Relaxed structures: MgYAlGe2

In MgYAlGe2, one Ge atom in 12 (next to 1 Al, 3 Mg and 3 Y) was replaced by Cu or As. All runs used one cell of 30 atoms, in which the atoms and the lattice relaxed.

MgYAlGe2 (P3m1), relaxed in BEEF-vdW (VASP):
{"group": "P3m1", "cell": {"a": 4.297, "c": 6.918}, "sites": [["Al", "1c", "2/3", "1/3", 0.6225], ["Ge", "1b", "1/3", "2/3", 0.7532], ["Ge", "1c", "2/3", "1/3", 0.2377], ["Mg", "1b", "1/3", "2/3", 0.3569], ["Y", "1a", 0, 0, 0.0004]]}

MgYAlGe2 (P3m1), relaxed in r2SCAN+rVV10 (our DFT code):
{"group": "P3m1", "cell": {"a": 4.254, "c": 6.885}, "sites": [["Al", "1c", "2/3", "1/3", 0.6217], ["Ge", "1b", "1/3", "2/3", 0.7508], ["Ge", "1c", "2/3", "1/3", 0.2399], ["Mg", "1b", "1/3", "2/3", 0.3576], ["Y", "1a", 0, 0, 0.0006]]}

MgYAlGe2 (P3m1), relaxed in HSE06 (our DFT code):
{"group": "P3m1", "cell": {"a": 4.271, "c": 6.892}, "sites": [["Al", "1c", "2/3", "1/3", 0.378], ["Ge", "1b", "1/3", "2/3", 0.2484], ["Ge", "1c", "2/3", "1/3", 0.7604], ["Mg", "1b", "1/3", "2/3", 0.6436], ["Y", "1a", 0, 0, 0.9989]]}

Cu substituting for Ge (next to 1 Al, 3 Mg and 3 Y) in MgYAlGe2 (P3m1), 1 in 12, relaxed in r2SCAN (our DFT code):
{"group": "P31m", "cell": {"a": 7.324, "c": 13.975}, "sites": [["Al", "1a", 0, 0, 0.3076], ["Al", "1a", 0, 0, 0.8107], ["Al", "2b", "1/3", "2/3", 0.3118], ["Al", "2b", "1/3", "2/3", 0.8085], ["Cu", "1a", 0, 0, 0.1178], ["Ge", "1a", 0, 0, 0.6216], ["Ge", "2b", "1/3", "2/3", 0.1225], ["Ge", "2b", "1/3", "2/3", 0.6193], ["Ge", "3c", 0, 0.6644, 0.8739], ["Ge", "3c", 0, 0.6664, 0.3761], ["Mg", "3c", 0, 0.6654, 0.6793], ["Mg", "3c", 0, 0.6782, 0.1816], ["Y", "3c", 0, 0.3315, 0.5013], ["Y", "3c", 0, 0.3326, 0.9979]]}

Cu substituting for Ge (next to 1 Al, 3 Mg and 3 Y) in MgYAlGe2 (P3m1), 1 in 12, relaxed in PBEsol (our DFT code):
{"group": "P31m", "cell": {"a": 7.299, "c": 13.782}, "sites": [["Al", "1a", 0, 0, 0.3086], ["Al", "1a", 0, 0, 0.8122], ["Al", "2b", "1/3", "2/3", 0.313], ["Al", "2b", "1/3", "2/3", 0.8101], ["Cu", "1a", 0, 0, 0.1142], ["Ge", "1a", 0, 0, 0.6196], ["Ge", "2b", "1/3", "2/3", 0.1211], ["Ge", "2b", "1/3", "2/3", 0.6175], ["Ge", "3c", 0, 0.6652, 0.8767], ["Ge", "3c", 0, 0.6673, 0.3782], ["Mg", "3c", 0, 0.6656, 0.6788], ["Mg", "3c", 0, 0.6788, 0.1802], ["Y", "3c", 0, 0.3321, 0.5003], ["Y", "3c", 0, 0.3351, 0.9972]]}

Cu substituting for Ge (next to 1 Al, 3 Mg and 3 Y) in MgYAlGe2 (P3m1), 1 in 12, relaxed in BEEF-vdW (VASP):
{"group": "P31m", "cell": {"a": 7.382, "c": 14.009}, "sites": [["Al", "1a", 0, 0, 0.309], ["Al", "1a", 0, 0, 0.811], ["Al", "2b", "1/3", "2/3", 0.3125], ["Al", "2b", "1/3", "2/3", 0.809], ["Cu", "1a", 0, 0, 0.1135], ["Ge", "1a", 0, 0, 0.6204], ["Ge", "2b", "1/3", "2/3", 0.1217], ["Ge", "2b", "1/3", "2/3", 0.6183], ["Ge", "3c", 0, 0.6655, 0.8754], ["Ge", "3c", 0, 0.6668, 0.3776], ["Mg", "3c", 0, 0.6654, 0.679], ["Mg", "3c", 0, 0.6787, 0.1815], ["Y", "3c", 0, 0.3317, 0.5013], ["Y", "3c", 0, 0.3361, 0.997]]}

Cu substituting for Ge (next to 1 Al, 3 Mg and 3 Y) in MgYAlGe2 (P3m1), 1 in 12, relaxed in r2SCAN+rVV10 (our DFT code):
{"group": "P31m", "cell": {"a": 7.306, "c": 13.931}, "sites": [["Al", "1a", 0, 0, 0.3077], ["Al", "1a", 0, 0, 0.8107], ["Al", "2b", "1/3", "2/3", 0.3119], ["Al", "2b", "1/3", "2/3", 0.8087], ["Cu", "1a", 0, 0, 0.1173], ["Ge", "1a", 0, 0, 0.6213], ["Ge", "2b", "1/3", "2/3", 0.1225], ["Ge", "2b", "1/3", "2/3", 0.6193], ["Ge", "3c", 0, 0.6646, 0.8742], ["Ge", "3c", 0, 0.6666, 0.3762], ["Mg", "3c", 0, 0.6655, 0.6793], ["Mg", "3c", 0, 0.6784, 0.1814], ["Y", "3c", 0, 0.3317, 0.5012], ["Y", "3c", 0, 0.333, 0.9978]]}

Cu substituting for Ge (next to 1 Al, 3 Mg and 3 Y) in MgYAlGe2 (P3m1), 1 in 12, relaxed in HSE06 (our DFT code):
{"group": "P31m", "cell": {"a": 7.334, "c": 13.972}, "sites": [["Al", "1a", 0, 0, 0.3098], ["Al", "1a", 0, 0, 0.8106], ["Al", "2b", "1/3", "2/3", 0.3124], ["Al", "2b", "1/3", "2/3", 0.8084], ["Cu", "1a", 0, 0, 0.1169], ["Ge", "1a", 0, 0, 0.6214], ["Ge", "2b", "1/3", "2/3", 0.1222], ["Ge", "2b", "1/3", "2/3", 0.6192], ["Ge", "3c", 0, 0.6654, 0.874], ["Ge", "3c", 0, 0.6661, 0.3771], ["Mg", "3c", 0, 0.6654, 0.6785], ["Mg", "3c", 0, 0.6779, 0.1819], ["Y", "3c", 0, 0.3313, 0.5018], ["Y", "3c", 0, 0.3362, 0.9964]]}

As substituting for Ge (next to 1 Al, 3 Mg and 3 Y) in MgYAlGe2 (P3m1), 1 in 12, relaxed in r2SCAN (our DFT code):
{"group": "P31m", "cell": {"a": 7.377, "c": 13.81}, "sites": [["Al", "1a", 0, 0, 0.3169], ["Al", "1a", 0, 0, 0.8102], ["Al", "2b", "1/3", "2/3", 0.3115], ["Al", "2b", "1/3", "2/3", 0.8112], ["As", "1a", 0, 0, 0.1229], ["Ge", "1a", 0, 0, 0.6198], ["Ge", "2b", "1/3", "2/3", 0.1197], ["Ge", "2b", "1/3", "2/3", 0.6207], ["Ge", "3c", 0, 0.6674, 0.3736], ["Ge", "3c", 0, 0.668, 0.8746], ["Mg", "3c", 0, 0.6634, 0.1795], ["Mg", "3c", 0, 0.6673, 0.6787], ["Y", "3c", 0, 0.3344, 0.5011], ["Y", "3c", 0, 0.3369, 0.9979]]}

As substituting for Ge (next to 1 Al, 3 Mg and 3 Y) in MgYAlGe2 (P3m1), 1 in 12, relaxed in PBEsol (our DFT code):
{"group": "P31m", "cell": {"a": 7.355, "c": 13.605}, "sites": [["Al", "1a", 0, 0, 0.3185], ["Al", "1a", 0, 0, 0.8116], ["Al", "2b", "1/3", "2/3", 0.3132], ["Al", "2b", "1/3", "2/3", 0.8129], ["As", "1a", 0, 0, 0.1211], ["Ge", "1a", 0, 0, 0.6173], ["Ge", "2b", "1/3", "2/3", 0.1177], ["Ge", "2b", "1/3", "2/3", 0.6185], ["Ge", "3c", 0, 0.6669, 0.376], ["Ge", "3c", 0, 0.6679, 0.8767], ["Mg", "3c", 0, 0.6634, 0.1787], ["Mg", "3c", 0, 0.6673, 0.6776], ["Y", "3c", 0, 0.3344, 0.4997], ["Y", "3c", 0, 0.3355, 0.9976]]}

As substituting for Ge (next to 1 Al, 3 Mg and 3 Y) in MgYAlGe2 (P3m1), 1 in 12, relaxed in BEEF-vdW (VASP):
{"group": "P31m", "cell": {"a": 7.435, "c": 13.823}, "sites": [["Al", "1a", 0, 0, 0.3177], ["Al", "1a", 0, 0, 0.8107], ["Al", "2b", "1/3", "2/3", 0.3122], ["Al", "2b", "1/3", "2/3", 0.812], ["As", "1a", 0, 0, 0.1218], ["Ge", "1a", 0, 0, 0.6182], ["Ge", "2b", "1/3", "2/3", 0.1185], ["Ge", "2b", "1/3", "2/3", 0.6194], ["Ge", "3c", 0, 0.6672, 0.375], ["Ge", "3c", 0, 0.6682, 0.8758], ["Mg", "3c", 0, 0.6631, 0.1792], ["Mg", "3c", 0, 0.6673, 0.6781], ["Y", "3c", 0, 0.3344, 0.5006], ["Y", "3c", 0, 0.3364, 0.9978]]}

As substituting for Ge (next to 1 Al, 3 Mg and 3 Y) in MgYAlGe2 (P3m1), 1 in 12, relaxed in r2SCAN+rVV10 (our DFT code):
{"group": "P31m", "cell": {"a": 7.359, "c": 13.764}, "sites": [["Al", "1a", 0, 0, 0.317], ["Al", "1a", 0, 0, 0.8103], ["Al", "2b", "1/3", "2/3", 0.3116], ["Al", "2b", "1/3", "2/3", 0.8113], ["As", "1a", 0, 0, 0.1226], ["Ge", "1a", 0, 0, 0.6196], ["Ge", "2b", "1/3", "2/3", 0.1196], ["Ge", "2b", "1/3", "2/3", 0.6205], ["Ge", "3c", 0, 0.6674, 0.3739], ["Ge", "3c", 0, 0.668, 0.8748], ["Mg", "3c", 0, 0.6635, 0.1795], ["Mg", "3c", 0, 0.6673, 0.6786], ["Y", "3c", 0, 0.3344, 0.5008], ["Y", "3c", 0, 0.3367, 0.9978]]}

As substituting for Ge (next to 1 Al, 3 Mg and 3 Y) in MgYAlGe2 (P3m1), 1 in 12, relaxed in HSE06 (our DFT code):
{"group": "P31m", "cell": {"a": 7.39, "c": 13.771}, "sites": [["Al", "1a", 0, 0, 0.3169], ["Al", "1a", 0, 0, 0.8104], ["Al", "2b", "1/3", "2/3", 0.3118], ["Al", "2b", "1/3", "2/3", 0.8115], ["As", "1a", 0, 0, 0.1226], ["Ge", "1a", 0, 0, 0.6193], ["Ge", "2b", "1/3", "2/3", 0.1195], ["Ge", "2b", "1/3", "2/3", 0.6204], ["Ge", "3c", 0, 0.6675, 0.3741], ["Ge", "3c", 0, 0.668, 0.8752], ["Mg", "3c", 0, 0.6636, 0.179], ["Mg", "3c", 0, 0.6673, 0.678], ["Y", "3c", 0, 0.3345, 0.5011], ["Y", "3c", 0, 0.3365, 0.9981]]}
